Relaxed structures: Fe3GaB

In Fe3GaB, the spins of the Fe atoms were started parallel, alternating in sign from one plane of Fe to the next, or absent. Indices refer to the conventional cell of the ordered crystal (Pm-3m). The atoms, the lattice and the sizes of the moments relaxed in each state.

Fe3GaB (Pm-3m), spins ferromagnetic, relaxed in PBEsol (Quantum ESPRESSO):
{"group": "Pm-3m", "cell": {"a": 3.776}, "sites": [["B", "1a", 0, 0, 0], ["Fe", "3d", 0, 0, 0.5], ["Ga", "1b", 0.5, 0.5, 0.5]]}

Fe3GaB (started in Pm-3m), spins alternating (111) planes, relaxed in PBEsol (Quantum ESPRESSO):
{"group": "R-3m", "cell": {"a": 5.279, "c": 6.758}, "sites": [["B", "3a", 0, 0, 0], ["Fe", "9d", 0, 0.5, 0.5], ["Ga", "3b", 0, 0, 0.5]]}

Fe3GaB (Pm-3m), no spin, relaxed in PBEsol (Quantum ESPRESSO):
{"group": "Pm-3m", "cell": {"a": 3.741}, "sites": [["B", "1a", 0, 0, 0], ["Fe", "3d", 0, 0, 0.5], ["Ga", "1b", 0.5, 0.5, 0.5]]}
